Cr11MnAsP6 (Pm)

The starting structure is that of Cr12P7 (Pm), with the Cr on one of its sites replaced by Mn, and the P on one of its sites replaced by As.

VASP relaxed the atoms and the lattice in PBE, with PBE PAW potentials (P, Cr_pv, Mn_pv, As), a 520 eV cutoff, Gaussian smearing of 0.1 eV and 4×8×4 k-points along the computed cell's own vectors. The spins are collinear and spin–orbit coupling is left out, so no moment has an orbital part. An atom's moment is the part within a sphere round it, so the atoms' moments needn't add up to the cell's. In a test, such moments on V to Ni lay typically 0.2 to 0.4 μB from measured ordered moments. In a test, a search of spin orders like the one below ended with antiparallel spins for three in four known antiferromagnets, and with parallel ones for seven in eight ferromagnets.

Computing times, on virtual CPUs of a shared Intel Xeon server
Method | k-points | Work | Runs | Total CPU time
PBE (VASP) | 4×8×4 | 1 cell of 19 atoms, relaxed | 9 | 30 h
A total includes any relaxation, mostly from another method's geometry, and further runs for band edges, spin states, other properties or references, whose cells and meshes can differ.

A machine-learned potential finds that the relaxed structure, once disturbed, distorts and gains about 5 meV per atom or more. The PBE formation energy is against the pure elements, each relaxed by the same method, and has no fitted corrections. In a test on known compounds, such values lay typically 0.05 eV per atom from measured enthalpies, and over 0.18 in one case of ten. It doesn't show whether the crystal is stable against other compounds.

The crystal is monoclinic, Pm (No. 6), with a = 8.768 Å, b = 3.445 Å, c = 8.780 Å, β = 119.9°. These and the sites are of the conventional cell, and the computed one has 19 atoms.

Element | Site | Position | Spin moment in PBE (μB)
P | 1a | 0.9993, 0, 0.0002 | −0.06
P | 1a | 0.2858, 0, 0.4462 | −0.05
P | 1a | 0.5555, 0, 0.8393 | −0.04
P | 1a | 0.1576, 0, 0.7127 | −0.03
P | 1b | 0.8338, 1/2, 0.2871 | 0.00
P | 1b | 0.7148, 1/2, 0.5488 | −0.02
Cr | 1a | 0.6362, 0, 0.1350 | 0.70
Cr | 1a | 0.8634, 0, 0.4904 | −1.24
Cr | 1a | 0.2622, 0, 0.0092 | 0.96
Cr | 1a | 0.9838, 0, 0.2529 | 0.50
Cr | 1a | 0.7474, 0, 0.7307 | 0.69
Cr | 1b | 0.1396, 1/2, 0.5122 | 0.68
Cr | 1b | 0.4827, 1/2, 0.6232 | 1.02
Cr | 1b | 0.3721, 1/2, 0.8525 | 1.07
Cr | 1b | 0.0132, 1/2, 0.8054 | 1.62
Cr | 1b | 0.1899, 1/2, 0.2156 | 1.63
Cr | 1b | 0.7902, 1/2, 0.9816 | 1.50
Mn | 1a | 0.5137, 0, 0.3851 | 1.60
As | 1b | 0.4588, 1/2, 0.1717 | −0.04

Property | Method and value
Net spin moment of the 19-atom cell | PBE gives 10.78 μB
Formation energy | PBE gives −0.344 eV/atom
Volume | PBE gives 12.10 Å³ per atom

In PBE the state given has antiparallel spins that don't cancel, and no gap or one of under 0.1 eV. Its spins started with sizes of 3 μB on Cr and 4 μB on Mn. The crystal was first relaxed from a start with parallel spins, and two other patterns of signs were then tried at that geometry. The first state is the one given. The nearest other had antiparallel spins that don't cancel, with a net moment of 10.70 μB for this cell, and lay 2 meV per atom of Cr or Mn above it. So small a difference leaves the true order open. The relaxation kept the symmetry of the atoms and their starting spins. Any distortions of under 0.02 Å were then averaged out.